Hf5Sc3In (Fmm2)

Hf5Sc3In was modelled from Ti8In (I4/mmm) by replacing Ti by Sc, then replacing 62.5% of the Sc by Hf in an ordered pattern.

r2SCAN: meta-GGA DFT (our DFT code), gave the structure
HSE06: hybrid DFT (our DFT code), relaxed for itself
PBEsol: plane-wave DFT (our DFT code), relaxed for itself
MACE-MPA-0: machine-learned potential, relaxed for itself

Computing times, on virtual CPUs of a shared AMD EPYC server
Method | k-points | One run
r2SCAN (our DFT code) | 7×7×7 | 3.1 min on 1 CPU
PBEsol (our DFT code) | 7×7×7 | 1.9 min on 1 CPU
r2SCAN+SOC (our DFT code) | 7×7×7 | 2 min on 6 CPUs
r2SCAN-L (VASP) | 7×7×7 | not given
HSE06 (our DFT code) | 7×7×7 | 73 s on 16 CPUs
MACE-MPA-0 | n/a | under 1 s on 1 CPU
One run is the wall time to compute the 9-atom cell from scratch, at fixed geometry with those k-points, plus any analysis of its bands, orbitals and charges, which differs between methods.

HSE06 tends to make a metal's bands too wide and its moments too large, so a GGA is often nearer to measurement. The density of states is a broadened average over interpolated bands, and can be 20% or more from the value at the Fermi level itself.

Property | r2SCAN | HSE06 | PBEsol | MACE-MPA-0
Formation energy (eV/atom) | −0.037 | −0.014 | −0.046 | −0.034
Volume per atom (Å³) | 22.62 | 22.97 | 21.76 | 22.50
Bulk modulus (GPa) | n/a | n/a | 89 | 81
Density of states within 0.4 eV of E_F (states/eV per atom) | 1.18 | 0.95 | 1.23 | n/a
Shear modulus (GPa) | n/a | n/a | 42 | 43
Debye temperature from elasticity (K) | n/a | n/a | 247 | 250

It has no band gap in r2SCAN, and the states at the Fermi level are mainly Hf d and Sc d. It has none in HSE06 either.

At 0 K, r2SCAN finds no imaginary vibration at the zone centre. Its r2SCAN energy of mixing from Sc8In and Hf8In in the I4/mmm structure is +44 meV/atom.

The crystal is orthorhombic (Fmm2). Its primitive cell in fractional coordinates:
a, b, c = 7.158, 7.158, 7.149 Å; α, β, γ = 95.41°, 95.41°, 144.27°
Hf 0.3335 0.329 0.6625
Hf 0.671 0.6665 0.3375
Hf 0.3331 0.6669 0
Hf 0.9965 0.6624 0.6589
Hf 0.3376 0.0035 0.3411
Sc 0.6615 0.3385 0
Sc 0.0006 0.3326 0.3332
Sc 0.6674 0.9994 0.6668
In 0.9987 0.0013 0